Relaxed structures: TaIrSi

Biaxial strain was applied to TaIrSi in the (001) plane. Positive strain is tensile. Indices refer to the conventional cell of the ordered crystal (F-43m). The atoms and the rest of the lattice relaxed, so that the only stress is the imposed one.

TaIrSi (F-43m), relaxed in WC (Quantum ESPRESSO):
{"group": "F-43m", "cell": {"a": 5.908}, "sites": [["Ir", "4d", 0.25, 0.25, 0.75], ["Si", "4b", 0, 0, 0.5], ["Ta", "4a", 0, 0, 0]]}

TaIrSi (F-43m), relaxed in TPSS (VASP):
{"group": "F-43m", "cell": {"a": 5.924}, "sites": [["Ir", "4c", 0.25, 0.25, 0.25], ["Si", "4b", 0, 0, 0.5], ["Ta", "4a", 0, 0, 0]]}

TaIrSi (F-43m), relaxed in BLYP (SIESTA):
{"group": "F-43m", "cell": {"a": 6.026}, "sites": [["Ir", "4c", 0.25, 0.25, 0.25], ["Si", "4b", 0, 0, 0.5], ["Ta", "4a", 0, 0, 0]]}

TaIrSi (F-43m), -0.75% biaxial strain in the (001) plane, relaxed in r2SCAN (VASP):
{"group": "I-4m2", "cell": {"a": 4.156, "c": 5.973}, "sites": [["Ir", "2d", 0, 0.5, 0.75], ["Si", "2b", 0, 0, 0.5], ["Ta", "2a", 0, 0, 0]]}

TaIrSi (F-43m), -0.75% biaxial strain in the (001) plane, relaxed in PBEsol (VASP):
{"group": "I-4m2", "cell": {"a": 4.139, "c": 5.951}, "sites": [["Ir", "2d", 0, 0.5, 0.75], ["Si", "2b", 0, 0, 0.5], ["Ta", "2a", 0, 0, 0]]}

TaIrSi (F-43m), -0.75% biaxial strain in the (001) plane, relaxed in WC (Quantum ESPRESSO):
{"group": "I-4m2", "cell": {"a": 4.146, "c": 5.961}, "sites": [["Ir", "2d", 0, 0.5, 0.75], ["Si", "2b", 0, 0, 0.5], ["Ta", "2a", 0, 0, 0]]}

TaIrSi (F-43m), -0.75% biaxial strain in the (001) plane, relaxed in TPSS (VASP):
{"group": "I-4m2", "cell": {"a": 4.157, "c": 5.978}, "sites": [["Ir", "2d", 0, 0.5, 0.75], ["Si", "2b", 0, 0, 0.5], ["Ta", "2a", 0, 0, 0]]}

TaIrSi (F-43m), -0.75% biaxial strain in the (001) plane, relaxed in BLYP (SIESTA):
{"group": "I-4m2", "cell": {"a": 4.229, "c": 6.079}, "sites": [["Ir", "2d", 0, 0.5, 0.75], ["Si", "2b", 0, 0, 0.5], ["Ta", "2a", 0, 0, 0]]}

TaIrSi (F-43m), -1.5% biaxial strain in the (001) plane, relaxed in r2SCAN (VASP):
{"group": "I-4m2", "cell": {"a": 4.124, "c": 6.026}, "sites": [["Ir", "2d", 0, 0.5, 0.75], ["Si", "2b", 0, 0, 0.5], ["Ta", "2a", 0, 0, 0]]}

TaIrSi (F-43m), -1.5% biaxial strain in the (001) plane, relaxed in PBEsol (VASP):
{"group": "I-4m2", "cell": {"a": 4.108, "c": 6.006}, "sites": [["Ir", "2d", 0, 0.5, 0.75], ["Si", "2b", 0, 0, 0.5], ["Ta", "2a", 0, 0, 0]]}

TaIrSi (F-43m), -1.5% biaxial strain in the (001) plane, relaxed in WC (Quantum ESPRESSO):
{"group": "I-4m2", "cell": {"a": 4.115, "c": 6.017}, "sites": [["Ir", "2d", 0, 0.5, 0.75], ["Si", "2b", 0, 0, 0.5], ["Ta", "2a", 0, 0, 0]]}

TaIrSi (F-43m), -1.5% biaxial strain in the (001) plane, relaxed in TPSS (VASP):
{"group": "I-4m2", "cell": {"a": 4.126, "c": 6.035}, "sites": [["Ir", "2d", 0, 0.5, 0.75], ["Si", "2b", 0, 0, 0.5], ["Ta", "2a", 0, 0, 0]]}

TaIrSi (F-43m), -1.5% biaxial strain in the (001) plane, relaxed in BLYP (SIESTA):
{"group": "I-4m2", "cell": {"a": 4.197, "c": 6.134}, "sites": [["Ir", "2d", 0, 0.5, 0.75], ["Si", "2b", 0, 0, 0.5], ["Ta", "2a", 0, 0, 0]]}

TaIrSi (F-43m), -2.25% biaxial strain in the (001) plane, relaxed in r2SCAN (VASP):
{"group": "I-4m2", "cell": {"a": 4.093, "c": 6.081}, "sites": [["Ir", "2d", 0, 0.5, 0.75], ["Si", "2b", 0, 0, 0.5], ["Ta", "2a", 0, 0, 0]]}

TaIrSi (F-43m), -2.25% biaxial strain in the (001) plane, relaxed in PBEsol (VASP):
{"group": "I-4m2", "cell": {"a": 4.077, "c": 6.062}, "sites": [["Ir", "2d", 0, 0.5, 0.75], ["Si", "2b", 0, 0, 0.5], ["Ta", "2a", 0, 0, 0]]}

TaIrSi (F-43m), -2.25% biaxial strain in the (001) plane, relaxed in WC (Quantum ESPRESSO):
{"group": "I-4m2", "cell": {"a": 4.084, "c": 6.074}, "sites": [["Ir", "2d", 0, 0.5, 0.75], ["Si", "2b", 0, 0, 0.5], ["Ta", "2a", 0, 0, 0]]}

TaIrSi (F-43m), -2.25% biaxial strain in the (001) plane, relaxed in TPSS (VASP):
{"group": "I-4m2", "cell": {"a": 4.095, "c": 6.093}, "sites": [["Ir", "2d", 0, 0.5, 0.75], ["Si", "2b", 0, 0, 0.5], ["Ta", "2a", 0, 0, 0]]}

TaIrSi (F-43m), -2.25% biaxial strain in the (001) plane, relaxed in BLYP (SIESTA):
{"group": "I-4m2", "cell": {"a": 4.165, "c": 6.19}, "sites": [["Ir", "2d", 0, 0.5, 0.75], ["Si", "2b", 0, 0, 0.5], ["Ta", "2a", 0, 0, 0]]}

TaIrSi (F-43m), -2.25% biaxial strain in the (001) plane, other dimensions held, relaxed in r2SCAN (VASP):
{"group": "I-4m2", "cell": {"a": 4.093, "c": 5.921}, "sites": [["Ir", "2d", 0, 0.5, 0.75], ["Si", "2b", 0, 0, 0.5], ["Ta", "2a", 0, 0, 0]]}

TaIrSi (F-43m), -2.25% biaxial strain in the (001) plane, other dimensions held, relaxed in PBEsol (VASP):
{"group": "I-4m2", "cell": {"a": 4.077, "c": 5.898}, "sites": [["Ir", "2d", 0, 0.5, 0.75], ["Si", "2b", 0, 0, 0.5], ["Ta", "2a", 0, 0, 0]]}

TaIrSi (F-43m), -2.25% biaxial strain in the (001) plane, other dimensions held, relaxed in WC (Quantum ESPRESSO):
{"group": "I-4m2", "cell": {"a": 4.084, "c": 5.908}, "sites": [["Ir", "2d", 0, 0.5, 0.75], ["Si", "2b", 0, 0, 0.5], ["Ta", "2a", 0, 0, 0]]}

TaIrSi (F-43m), -2.25% biaxial strain in the (001) plane, other dimensions held, relaxed in TPSS (VASP):
{"group": "I-4m2", "cell": {"a": 4.095, "c": 5.924}, "sites": [["Ir", "2d", 0, 0.5, 0.75], ["Si", "2b", 0, 0, 0.5], ["Ta", "2a", 0, 0, 0]]}

TaIrSi (F-43m), -2.25% biaxial strain in the (001) plane, other dimensions held, relaxed in BLYP (SIESTA):
{"group": "I-4m2", "cell": {"a": 4.165, "c": 6.026}, "sites": [["Ir", "2d", 0, 0.5, 0.75], ["Si", "2b", 0, 0, 0.5], ["Ta", "2a", 0, 0, 0]]}
